YMn6Sn2Si2Ge2 (P6/mmm)

This crystal was derived from ScMn6Sn4Ge2 (P6/mmm) by replacing Sc by Y, then replacing 50% of the Sn by Si in an ordered pattern.

Structure relaxed by PBE in the program VASP. Also run on that structure: r2SCAN (VASP). Relaxed separately: the machine-learned potential MACE-MPA-0.

Computing times, on virtual CPUs of a shared server
Method | k-points | One run
PBE (VASP) | 8×8×4 | 3 min on 12 CPUs
r2SCAN (VASP) | 8×8×4 | 6.7 min on 6 CPUs
MACE-MPA-0 | n/a | under 1 s on 1 CPU
One run is the wall time to compute the 13-atom cell from scratch, at fixed geometry with those k-points, plus any analysis of its bands, orbitals and charges, which differs between methods.

The density of states is a broadened average over interpolated bands, and can be 20% or more from the value at the Fermi level itself. The formation energy's elemental references include antiferromagnetic fcc Mn. Bulk YMn6Sn2Si2Ge2 was computed with parallel spins. At its relaxed geometry under PBE, one antiparallel start ends about 165 meV per magnetic atom higher, and no other order was tried.

The crystal is hexagonal (P6/mmm). Its primitive cell in POSCAR format:
YMn6Sn2Si2Ge2
1.0
5.1948 0 0
-2.5974 4.4989 0
0 0 8.4722
Y Mn Ge Sn Si
1 6 2 2 2
Direct
0 0 0
0.5 0 0.2382
0.5 0 0.7618
0 0.5 0.2382
0 0.5 0.7618
0.5 0.5 0.2382
0.5 0.5 0.7618
0.3333 0.6667 0
0.6667 0.3333 0
0.3333 0.6667 0.5
0.6667 0.3333 0.5
0 0 0.3374
0 0 0.6626

At 0 K, MACE-MPA-0 finds no imaginary vibration in a supercell of 52 atoms. Its PBE energy of mixing from YMn6Sn4Ge2 and YMn6Si4Ge2 in the P6/mmm structure is +66 meV/atom.

Property | Method and value
Formation energy (eV/atom) | PBE gives −0.255, MACE-MPA-0 gives −0.269
Spin moment per atom (μB) | PBE gives 0.91, r2SCAN gives 1.02
Volume per atom (Å³) | PBE gives 15.23, MACE-MPA-0 gives 15.39
Bulk modulus (GPa) | MACE-MPA-0 gives 116
Density of states within 0.4 eV of E_F (states/eV per atom) | PBE gives 0.56, r2SCAN gives 0.46

It has no band gap in PBE, and the states at the Fermi level are mainly Mn d.